Relaxed structures: SrGa4O7

One point defect at a time was put into SrGa4O7: O vacancy (site 4 of 4); Ga vacancy (site 1 of 2); Sr interstitial. The perfect cell has 48 atoms. Its lattice was held, and the atoms relaxed.

SrGa4O7 (Pmn21), relaxed in r2SCAN:
{"group": "Pmn2_1", "cell": {"a": 13.107, "b": 5.219, "c": 4.96}, "sites": [["Ga", "4b", 0.1172, 0.6694, 0.4434], ["Ga", "4b", 0.2485, 0.1815, 0.4291], ["O", "2a", 0, 0.8131, 0.3246], ["O", "4b", 0.1254, 0.7396, 0.8049], ["O", "4b", 0.1276, 0.3324, 0.3478], ["O", "4b", 0.2316, 0.8431, 0.3019], ["Sr", "2a", 0, 0.1311, 0.9847]]}

SrGa4O7 (Pmn21), relaxed in PBEsol:
{"group": "Pmn2_1", "cell": {"a": 13.127, "b": 5.216, "c": 4.956}, "sites": [["Ga", "4b", 0.1173, 0.6673, 0.4438], ["Ga", "4b", 0.2483, 0.1808, 0.4279], ["O", "2a", 0, 0.8114, 0.3238], ["O", "4b", 0.1246, 0.7429, 0.8059], ["O", "4b", 0.1269, 0.3295, 0.3455], ["O", "4b", 0.2324, 0.8399, 0.3029], ["Sr", "2a", 0, 0.1239, 0.9876]]}

SrGa4O7 (Pmn21), relaxed in r2SCAN+D4:
{"group": "Pmn2_1", "cell": {"a": 13.03, "b": 5.172, "c": 4.907}, "sites": [["Ga", "4b", 0.1165, 0.6711, 0.4418], ["Ga", "4b", 0.2484, 0.1842, 0.4289], ["O", "2a", 0, 0.8231, 0.3248], ["O", "4b", 0.1245, 0.7331, 0.809], ["O", "4b", 0.1261, 0.3313, 0.3461], ["O", "4b", 0.2339, 0.8407, 0.3062], ["Sr", "2a", 0, 0.141, 0.9744]]}

SrGa4O7 (Pmn21), relaxed in HSE06:
{"group": "Pmn2_1", "cell": {"a": 13.223, "b": 5.281, "c": 5.025}, "sites": [["Ga", "4b", 0.1182, 0.6672, 0.4453], ["Ga", "4b", 0.2485, 0.1768, 0.4291], ["O", "2a", 0, 0.7974, 0.3255], ["O", "4b", 0.1271, 0.7513, 0.7977], ["O", "4b", 0.1306, 0.3352, 0.3512], ["O", "4b", 0.2274, 0.8476, 0.2948], ["Sr", "2a", 0, 0.1117, 0.0015]]}

A neutral O vacancy (site 4 of 4) in SrGa4O7 (Pmn21), 48-atom cell, relaxed in r2SCAN:
47
Lattice="0 5.2188 4.9597 0 -5.2188 4.9597 13.107 0 0" pbc="T T T"
O 9.562 -0.845 0.993
O 3.511 -0.732 1.029
Sr 6.601 0.648 2.543
Ga 9.852 -0.971 2.835
Ga 11.622 1.699 2.77
Ga 3.158 -0.702 2.886
Ga 1.662 1.621 2.908
O 11.424 -1.773 3.241
O 1.652 -1.687 3.198
O 1.769 3.405 3.35
O 0.038 0.936 3.364
O 8.195 -1.37 3.458
O 4.838 -1.143 3.463
O 10.107 0.793 3.469
Sr 13.057 -0.756 5.03
Sr 0.071 4.552 5.049
Ga 3.187 0.904 5.086
Ga 8.09 -1.751 5.249
Ga 4.994 -1.658 5.218
Ga 4.947 3.507 5.241
Ga 8.068 3.456 5.243
Ga 9.826 -4.303 5.321
Ga 3.305 -4.213 5.287
Ga 9.82 0.912 5.317
O 4.76 1.718 5.541
O 8.238 -3.511 5.711
O 4.902 -3.431 5.654
O 8.234 1.698 5.715
O 6.558 -0.983 5.826
O 11.482 -3.898 5.938
O 3.472 -0.8 5.926
O 1.6 1.338 5.884
O 11.474 1.303 5.942
O 6.522 4.153 5.866
O 1.704 -3.798 6.03
O 9.593 -0.856 5.953
Sr 6.557 0.642 7.518
Ga 11.591 1.687 7.728
Ga 1.555 1.778 7.656
Ga 9.865 -0.983 7.804
Ga 3.243 -0.897 7.771
O 11.461 -1.758 8.194
O 0.049 1.008 8.331
O 8.2 -1.38 8.414
O 4.902 -1.253 8.418
O 10.095 0.781 8.435
O 3.004 0.857 8.415

A neutral O vacancy (site 4 of 4) in SrGa4O7 (Pmn21), 48-atom cell, relaxed in PBEsol:
47
Lattice="0 5.2162 4.9564 0 -5.2162 4.9564 13.1268 0 0" pbc="T T T"
O 9.587 -0.859 0.988
O 3.507 -0.743 1.025
Sr 6.611 0.624 2.515
Ga 9.868 -0.969 2.839
Ga 11.637 1.708 2.767
Ga 3.156 -0.694 2.889
Ga 1.669 1.627 2.91
O 1.642 -1.673 3.213
O 11.449 -1.761 3.253
O 0.038 0.943 3.366
O 1.766 3.415 3.368
O 8.198 -1.355 3.452
O 4.851 -1.112 3.457
O 10.113 0.806 3.463
Sr 13.073 -0.733 5
Sr 0.072 4.573 5.02
Ga 3.194 0.903 5.09
Ga 8.106 -1.761 5.243
Ga 5 -1.664 5.209
Ga 8.085 3.442 5.237
Ga 4.952 3.498 5.234
Ga 9.841 -4.303 5.325
Ga 3.312 -4.21 5.288
Ga 9.833 0.908 5.321
O 4.776 1.704 5.552
O 8.242 -3.524 5.721
O 4.921 -3.44 5.659
O 8.238 1.682 5.727
O 6.569 -0.993 5.824
O 11.51 -3.91 5.93
O 9.619 -0.871 5.946
O 3.467 -0.814 5.916
O 1.591 1.327 5.872
O 11.501 1.284 5.934
O 6.533 4.139 5.867
O 1.7 -3.806 6.025
Sr 6.568 0.618 7.487
Ga 1.558 1.789 7.646
Ga 11.606 1.695 7.72
Ga 9.882 -0.981 7.807
Ga 3.248 -0.894 7.771
O 11.488 -1.744 8.205
O 0.05 1.018 8.33
O 8.203 -1.367 8.403
O 4.92 -1.242 8.407
O 10.1 0.794 8.426
O 3.019 0.873 8.403

A neutral Ga vacancy (site 1 of 2) in SrGa4O7 (Pmn21), 48-atom cell, spin-polarized, relaxed in r2SCAN:
47
Lattice="0 5.2188 4.9597 0 -5.2188 4.9597 13.107 0 0" pbc="T T T"
O 9.652 -0.67 0.801
Ga 3.009 0.774 0.918
O 6.581 -0.979 1.01
O 3.514 -0.996 1.254
O 1.119 0.9 1.32
Ga 11.786 1.923 2.357
Ga 9.966 -0.783 2.648
O 0.505 1.288 2.607
O 11.584 -1.61 2.885
Sr 6.131 0.407 3.001
Ga 3.296 -1.273 3.093
O 8.313 -1.017 3.35
O 10.539 0.864 3.326
O 1.651 -1.927 3.487
O 4.876 -2.024 3.641
O 3.407 0.49 3.598
O 1.602 3.519 3.579
Sr 0.16 -0.255 4.623
Sr 12.714 4.374 5.018
Ga 9.744 -4.121 5.071
Ga 8.093 -1.548 5.092
Ga 9.95 1.088 5.098
Ga 8.091 3.637 5.155
O 8.165 -3.335 5.381
Ga 3.368 0.852 5.38
O 8.339 1.848 5.414
Ga 5.037 3.485 5.388
Ga 4.97 -1.95 5.49
O 11.424 -3.704 5.614
O 6.483 -0.916 5.68
O 11.607 1.557 5.73
O 9.62 -0.668 5.789
O 4.939 1.704 5.769
O 1.738 1.239 6.087
O 4.568 -3.565 6.216
O 3.574 -0.862 6.195
Ga 9.823 -0.819 7.627
Sr 6.45 0.696 7.56
Ga 11.634 1.799 7.57
Ga 1.496 1.552 7.89
O 11.388 -1.676 8.018
Ga 3.229 -1.032 8.022
O 10.069 0.963 8.185
O 8.172 -1.107 8.334
O 12.993 0.853 8.261
O 4.928 -1.307 8.572
O 2.736 0.593 8.937

A neutral Ga vacancy (site 1 of 2) in SrGa4O7 (Pmn21), 48-atom cell, spin-polarized, relaxed in PBEsol:
47
Lattice="0 5.2162 4.9564 0 -5.2162 4.9564 13.1268 0 0" pbc="T T T"
O 9.669 -0.633 0.802
O 6.547 -0.958 0.945
Ga 3.076 0.732 0.855
O 3.482 -1.044 1.262
O 1.155 0.986 1.295
Ga 11.8 2.002 2.334
O 0.611 1.365 2.545
Ga 10.011 -0.755 2.65
O 11.646 -1.566 2.891
Sr 6.15 0.347 2.981
Ga 3.308 -1.285 3.119
O 8.341 -0.962 3.348
O 10.669 0.869 3.336
O 1.648 -1.93 3.494
O 1.415 3.407 3.473
O 4.906 -2.037 3.639
O 3.471 0.481 3.615
O 4.798 3.733 3.626
Sr 0.149 -0.209 4.591
Sr 12.768 4.348 4.946
Ga 9.788 -4.07 5.082
Ga 8.124 -1.488 5.107
Ga 10.008 1.159 5.083
Ga 8.104 3.679 5.135
O 8.374 1.888 5.273
Ga 3.371 0.777 5.415
Ga 5.013 3.392 5.417
O 8.241 -3.261 5.488
Ga 4.994 -1.975 5.497
O 11.503 -3.686 5.594
O 6.486 -0.905 5.703
O 11.675 1.612 5.722
O 9.671 -0.603 5.773
O 4.911 1.642 5.909
O 1.716 1.184 6.066
O 4.653 -3.642 6.163
O 3.567 -0.945 6.217
Ga 9.805 -0.724 7.619
Ga 11.692 1.838 7.573
Sr 6.181 0.502 7.722
Ga 1.524 1.534 7.876
O 11.358 -1.624 8.031
Ga 3.069 -1.196 8.039
O 10.099 1.049 8.184
O 8.144 -0.966 8.327
O 13.028 0.86 8.269
O 2.785 0.56 8.891

A neutral Ga vacancy (site 1 of 2) in SrGa4O7 (Pmn21), 48-atom cell, spin-polarized, relaxed in HSE06:
47
Lattice="0 5.2805 5.025 0 -5.2805 5.025 13.2228 0 0" pbc="T T T"
O 9.679 -0.656 0.824
Ga 3.014 0.801 0.907
O 3.615 -0.926 1.331
O 1.115 0.862 1.336
Ga 11.864 1.906 2.363
O 0.468 1.271 2.575
Ga 10.029 -0.779 2.66
O 11.598 -1.686 2.863
Sr 6.153 0.285 2.957
Ga 3.298 -1.209 3.16
O 8.381 -0.928 3.418
O 10.669 0.828 3.381
O 1.679 -1.922 3.534
O 4.885 -1.91 3.739
O 3.355 0.529 3.727
O 1.675 3.636 3.696
Sr 0.231 -0.157 4.62
Sr 12.786 4.549 4.998
Ga 9.81 -4.208 5.089
Ga 8.161 -1.581 5.118
Ga 10.056 1.025 5.153
Ga 8.189 3.637 5.209
O 8.241 -3.378 5.278
Ga 3.415 0.873 5.506
O 8.499 1.869 5.51
Ga 5.08 3.519 5.488
Ga 4.993 -1.955 5.578
O 11.468 -3.804 5.702
O 6.559 -1.009 5.793
O 11.716 1.438 5.81
O 9.656 -0.706 5.881
O 4.966 1.749 5.911
O 6.667 4.21 6.038
O 1.786 1.257 6.219
O 4.544 -3.56 6.298
O 3.669 -0.816 6.35
Sr 6.563 0.583 7.607
Ga 11.72 1.796 7.623
Ga 9.923 -0.874 7.709
Ga 1.517 1.621 8.003
O 11.484 -1.75 8.098
Ga 3.293 -0.957 8.163
O 10.224 0.879 8.296
O 13.12 0.949 8.373
O 8.284 -1.152 8.459
O 4.962 -1.268 8.759
O 2.743 0.643 9.066

A neutral Sr interstitial in SrGa4O7 (Pmn21), 48-atom cell, relaxed in r2SCAN:
49
Lattice="0 5.2188 4.9597 0 -5.2188 4.9597 13.107 0 0" pbc="T T T"
O 10.062 -0.34 0.913
O 3.472 -0.951 1.054
Sr 6.675 0.657 2.075
Ga 10.006 -0.627 2.709
Ga 11.589 2.016 2.715
Ga 3.282 -1.283 2.826
Ga 1.406 1.409 2.898
O 12.851 0.73 3.042
O 1.742 -2.181 3.165
O 11.455 -1.595 3.194
O 4.973 -1.62 3.44
O 8.321 -0.996 3.416
O 10.081 1.109 3.403
O 1.239 3.145 3.521
O 6.072 2.424 3.572
O 2.79 0.36 3.689
Ga 7.479 3.178 4.505
Sr 0.085 -1.338 4.929
Ga 4.74 2.916 5.001
Ga 5.051 -1.935 5.231
Ga 10.029 1.284 5.238
O 5.015 -3.772 5.335
Ga 9.911 -3.842 5.26
Ga 8.161 -1.299 5.273
Sr 12.628 4.317 5.313
Ga 3.285 -4.443 5.403
O 8.233 -3.133 5.476
Ga 3.103 0.406 5.545
O 8.504 2.174 5.608
O 6.478 -0.921 5.795
O 6.266 3.821 5.769
O 11.393 -2.959 5.868
O 11.626 1.823 5.884
O 9.619 -0.417 5.986
O 1.809 -3.679 6.075
O 1.4 0.584 6.125
O 4.469 1.479 6.116
O 3.693 -1.226 6.307
Sr 7.243 2.315 7.597
Ga 11.623 1.869 7.709
Sr 5.485 -0.221 7.834
Ga 1.44 1.257 7.821
Ga 9.766 -0.601 7.866
O 10.001 1.192 8.337
Ga 2.972 -1.566 8.355
O 11.215 -1.549 8.376
O 8.012 -0.691 8.358
O 2.915 0.355 8.563
O 12.934 1.019 8.628

A neutral Sr interstitial in SrGa4O7 (Pmn21), 48-atom cell, relaxed in PBEsol:
49
Lattice="0 5.2162 4.9564 0 -5.2162 4.9564 13.1268 0 0" pbc="T T T"
O 10.1 -0.336 0.901
O 3.474 -0.964 1.04
Sr 6.677 0.668 2.072
Ga 10.024 -0.622 2.705
Ga 11.612 2.023 2.704
Ga 3.29 -1.301 2.822
Ga 1.409 1.404 2.898
O 12.865 0.716 3.023
O 1.737 -2.186 3.161
O 11.481 -1.584 3.192
O 4.995 -1.629 3.424
O 8.324 -0.984 3.402
O 10.089 1.124 3.391
O 6.072 2.434 3.57
O 1.226 3.135 3.556
O 2.802 0.353 3.682
Ga 7.49 3.183 4.505
Sr 0.093 -1.354 4.896
Ga 4.759 2.907 5.019
Ga 5.068 -1.939 5.223
Ga 10.047 1.295 5.234
O 5.041 -3.783 5.332
Ga 9.927 -3.823 5.261
Ga 8.17 -1.289 5.271
Sr 12.623 4.318 5.3
Ga 3.297 -4.436 5.405
O 8.232 -3.131 5.469
Ga 3.104 0.389 5.548
O 8.514 2.177 5.618
O 6.484 -0.903 5.794
O 6.288 3.814 5.795
O 11.418 -2.931 5.85
O 11.653 1.838 5.867
O 9.645 -0.417 5.975
O 1.819 -3.659 6.067
O 1.384 0.54 6.12
O 4.466 1.472 6.135
O 3.71 -1.241 6.31
Sr 7.275 2.319 7.601
Ga 11.637 1.869 7.699
Sr 5.477 -0.235 7.821
Ga 1.437 1.239 7.811
Ga 9.776 -0.598 7.863
O 8.012 -0.681 8.34
O 9.999 1.208 8.324
Ga 2.969 -1.58 8.379
O 11.234 -1.537 8.379
O 2.929 0.354 8.554
O 12.947 1.019 8.634
